Relaxed structures: InGaAl2S6

One point defect at a time was put into InGaAl2S6: S vacancy (next to 1 Al, 1 Ga and 1 In); In vacancy. The perfect cell has 40 atoms. Its lattice was held, and the atoms relaxed.

InGaAl2S6 (C2/c), relaxed in r2SCAN:
{"group": "C2/c", "cell": {"a": 13.061, "b": 11.846, "c": 6.67, "beta": 116.06}, "sites": [["Al", "8f", 0.202, 0.4279, 0.2232], ["Ga", "4e", 0, 0.1802, 0.75], ["In", "4e", 0, 0.2267, 0.25], ["S", "8f", 0.1043, 0.0935, 0.5934], ["S", "8f", 0.1336, 0.2521, 0.0793], ["S", "8f", 0.1443, 0.4273, 0.4908]]}

InGaAl2S6 (C2/c), relaxed in PBEsol:
{"group": "C2/c", "cell": {"a": 12.884, "b": 11.593, "c": 6.636, "beta": 115.54}, "sites": [["Al", "8f", 0.1976, 0.4277, 0.2203], ["Ga", "4e", 0, 0.1764, 0.75], ["In", "4e", 0, 0.2206, 0.25], ["S", "8f", 0.1063, 0.0864, 0.5935], ["S", "8f", 0.1374, 0.2458, 0.08], ["S", "8f", 0.1389, 0.4226, 0.4905]]}

InGaAl2S6 (C2/c), relaxed in r2SCAN+rVV10:
{"group": "C2/c", "cell": {"a": 12.897, "b": 11.572, "c": 6.634, "beta": 115.2}, "sites": [["Al", "8f", 0.1971, 0.4281, 0.2237], ["Ga", "4e", 0, 0.1773, 0.75], ["In", "4e", 0, 0.2172, 0.25], ["S", "8f", 0.1077, 0.0869, 0.5963], ["S", "8f", 0.1356, 0.2475, 0.0778], ["S", "8f", 0.1388, 0.423, 0.4941]]}

A neutral S vacancy (next to 1 Al, 1 Ga and 1 In) in InGaAl2S6 (C2/c), 40-atom cell, relaxed in r2SCAN:
39
Lattice="-3.5567 -5.9228 -6.0174 -3.5567 5.9228 -6.0174 9.5038 5.9228 -5.9237" pbc="T T T"
S -0.001 4.555 -15.565
S 2.534 2.85 -14.43
In 0.325 3.334 -13.354
Al 3.895 6.698 -13.282
S -2.013 2.983 -12.52
S 4.932 1.177 -12.401
S 4.444 8.758 -12.422
S 1.374 0.809 -11.868
S 3.991 5.003 -11.88
S 0.442 4.963 -11.357
Ga -1.372 3.812 -10.52
Ga 5.362 9.458 -10.461
Al -4.044 -0.925 -10.448
Al 2.477 5.152 -10.264
In 5.234 2.741 -10.219
Al 1.735 -0.119 -9.863
S -0.253 -1.031 -9.314
S 2.978 3.192 -9.239
S -4.123 0.776 -9.021
S 2.524 6.967 -9.025
S 6.414 5.07 -8.909
S -0.702 2.779 -8.597
S -0.95 7.15 -8.503
S 5.361 1.275 -8.075
Al -0.422 0.636 -7.815
Ga -2.81 -3.715 -7.557
S 1.825 0.52 -7.614
In -2.912 3.286 -7.614
Al 6.52 6.738 -7.431
Al 1.006 6.859 -7.397
Ga 3.376 2.194 -7.117
S -1.728 0.797 -6.074
S 1.007 5.096 -6.079
S -2.071 -2.929 -5.498
S -2.474 4.72 -5.508
Al -1.602 -0.874 -4.64
In 2.49 2.862 -4.619
S 0.408 -1.013 -3.567
S 0.101 2.942 -3.621

A neutral S vacancy (next to 1 Al, 1 Ga and 1 In) in InGaAl2S6 (C2/c), 40-atom cell, relaxed in PBEsol:
39
Lattice="-3.5229 -5.7966 -6.0217 -3.5229 5.7966 -6.0217 9.361 5.7966 -5.897" pbc="T T T"
S -0.352 4.338 -15.592
S 2.507 2.911 -14.52
S 1.772 6.878 -14.1
In 0.337 3.228 -13.299
Al 3.883 6.505 -13.228
S 4.817 1.088 -12.482
S -2.043 2.885 -12.505
S 4.302 8.627 -12.432
S 1.279 0.908 -11.967
S 3.961 4.743 -11.867
S 0.408 4.905 -11.356
Ga -1.396 3.717 -10.5
Ga 5.128 9.425 -10.458
Al -4.01 -0.924 -10.406
In 5.161 2.539 -10.25
Al 2.425 4.855 -10.263
Al 1.768 0.344 -9.763
S -0.396 -0.518 -9.568
S 2.81 2.766 -9.288
S -3.993 0.789 -8.992
S 6.218 4.863 -8.899
S 2.682 6.57 -8.904
S -0.83 7.005 -8.559
S -0.656 2.871 -8.509
Al -0.484 0.707 -7.702
Ga -2.725 -3.685 -7.585
In -2.897 3.368 -7.573
Al 6.363 6.644 -7.546
S 1.74 0.435 -7.38
Al 1.067 6.608 -7.37
Ga 3.389 2.031 -6.979
S 0.912 4.795 -6.127
S -1.873 0.827 -6.019
S -1.972 -2.985 -5.498
S -2.491 4.786 -5.473
Al -1.643 -0.888 -4.647
In 2.605 2.988 -4.544
S 0.38 -0.895 -3.577
S 0.17 2.826 -3.641

A neutral S vacancy (next to 1 Al, 1 Ga and 1 In) in InGaAl2S6 (C2/c), 40-atom cell, relaxed in r2SCAN+rVV10:
39
Lattice="-3.5457 -5.7858 -6.0494 -3.5457 5.7858 -6.0494 9.3501 5.7858 -5.8818" pbc="T T T"
S -0.177 4.445 -15.618
S 2.454 2.83 -14.477
S 1.743 6.918 -14.127
In 0.25 3.308 -13.378
Al 3.857 6.536 -13.304
S -2.091 2.923 -12.544
S 4.763 1.069 -12.442
S 4.286 8.619 -12.43
S 1.201 0.826 -11.883
S 3.956 4.833 -11.909
S 0.394 4.908 -11.38
Ga -1.425 3.746 -10.553
Al -3.979 -0.921 -10.487
Ga 5.22 9.271 -10.46
Al 2.443 4.993 -10.295
In 5.113 2.54 -10.24
Al 1.602 -0.008 -9.825
S -0.395 -0.938 -9.314
S 2.856 3.007 -9.266
S -4.005 0.79 -9.077
S 2.546 6.783 -9.025
S 6.19 4.887 -8.878
S -0.72 2.818 -8.597
S -0.93 6.907 -8.517
Al -0.545 0.68 -7.77
Ga -2.806 -3.672 -7.604
In -2.926 3.405 -7.635
S 1.7 0.501 -7.526
Al 6.322 6.572 -7.428
Al 1.025 6.654 -7.403
Ga 3.342 2.106 -7.091
S 1.022 4.873 -6.121
S -1.866 0.852 -6.046
S -2.041 -2.921 -5.546
S -2.45 4.717 -5.485
Al -1.691 -0.85 -4.663
In 2.518 2.749 -4.584
S 0.34 -0.892 -3.625
S 0.092 2.796 -3.641

A neutral In vacancy in InGaAl2S6 (C2/c), 40-atom cell, relaxed in r2SCAN:
{"group": "C2", "cell": {"a": 13.98, "b": 11.846, "c": 13.061, "beta": 121.0}, "sites": [["Al", "4c", 0.0207, 0.3091, 0.7169], ["Al", "4c", 0.0452, 0.7779, 0.2292], ["Al", "4c", 0.2102, 0.9542, 0.0331], ["Al", "4c", 0.2362, 0.4556, 0.5273], ["Ga", "2a", 0, 0.2217, 0], ["Ga", "2b", 0, 0.6918, 0.5], ["Ga", "4c", 0.2491, 0.5453, 0.2345], ["In", "2b", 0, 0.082, 0.5], ["In", "4c", 0.2499, 0.6783, 0.7526], ["S", "4c", 0.0652, 0.7771, 0.6841], ["S", "4c", 0.0654, 0.818, 0.98], ["S", "4c", 0.0756, 0.3029, 0.1833], ["S", "4c", 0.0811, 0.1298, 0.7145], ["S", "4c", 0.0914, 0.6031, 0.2213], ["S", "4c", 0.1124, 0.3186, 0.4742], ["S", "4c", 0.1315, 0.943, 0.28], ["S", "4c", 0.1553, 0.4376, 0.7758], ["S", "4c", 0.1611, 0.1366, 0.0304], ["S", "4c", 0.1707, 0.9569, 0.5738], ["S", "4c", 0.1726, 0.6331, 0.5383], ["S", "4c", 0.2189, 0.4273, 0.0817]]}

A neutral In vacancy in InGaAl2S6 (C2/c), 40-atom cell, relaxed in PBEsol:
{"group": "C2", "cell": {"a": 13.953, "b": 11.593, "c": 12.884, "beta": 120.88}, "sites": [["Al", "4c", 0.0208, 0.3111, 0.7174], ["Al", "4c", 0.046, 0.7793, 0.2315], ["Al", "4c", 0.2068, 0.9527, 0.0305], ["Al", "4c", 0.2345, 0.4585, 0.5255], ["Ga", "2a", 0, 0.228, 0], ["Ga", "2b", 0, 0.7012, 0.5], ["Ga", "4c", 0.2493, 0.5409, 0.2362], ["In", "2b", 0, 0.087, 0.5], ["In", "4c", 0.2482, 0.6644, 0.7539], ["S", "4c", 0.066, 0.8102, 0.9805], ["S", "4c", 0.0702, 0.783, 0.6892], ["S", "4c", 0.0812, 0.3054, 0.1881], ["S", "4c", 0.0819, 0.1267, 0.7191], ["S", "4c", 0.0961, 0.5989, 0.2366], ["S", "4c", 0.1105, 0.3178, 0.4781], ["S", "4c", 0.1309, 0.95, 0.2781], ["S", "4c", 0.1587, 0.1398, 0.023], ["S", "4c", 0.1602, 0.4386, 0.7735], ["S", "4c", 0.1665, 0.9516, 0.5706], ["S", "4c", 0.1723, 0.6403, 0.5338], ["S", "4c", 0.2118, 0.4249, 0.0763]]}

A neutral In vacancy in InGaAl2S6 (C2/c), 40-atom cell, relaxed in r2SCAN+rVV10:
{"group": "C2", "cell": {"a": 14.024, "b": 11.572, "c": 12.897, "beta": 121.12}, "sites": [["Al", "4c", 0.0195, 0.3091, 0.7144], ["Al", "4c", 0.043, 0.7797, 0.2283], ["Al", "4c", 0.211, 0.953, 0.0346], ["Al", "4c", 0.2364, 0.456, 0.5292], ["Ga", "2a", 0, 0.2249, 0], ["Ga", "2b", 0, 0.697, 0.5], ["Ga", "4c", 0.2473, 0.5439, 0.2341], ["In", "2b", 0, 0.081, 0.5], ["In", "4c", 0.2496, 0.6724, 0.753], ["S", "4c", 0.0677, 0.8124, 0.9834], ["S", "4c", 0.0685, 0.7818, 0.6879], ["S", "4c", 0.0781, 0.3041, 0.1871], ["S", "4c", 0.083, 0.1263, 0.7185], ["S", "4c", 0.0926, 0.6008, 0.2282], ["S", "4c", 0.114, 0.3146, 0.4799], ["S", "4c", 0.1291, 0.949, 0.2756], ["S", "4c", 0.1546, 0.4397, 0.7707], ["S", "4c", 0.1592, 0.1386, 0.0254], ["S", "4c", 0.1705, 0.9534, 0.572], ["S", "4c", 0.1707, 0.637, 0.5339], ["S", "4c", 0.2097, 0.4289, 0.0736]]}
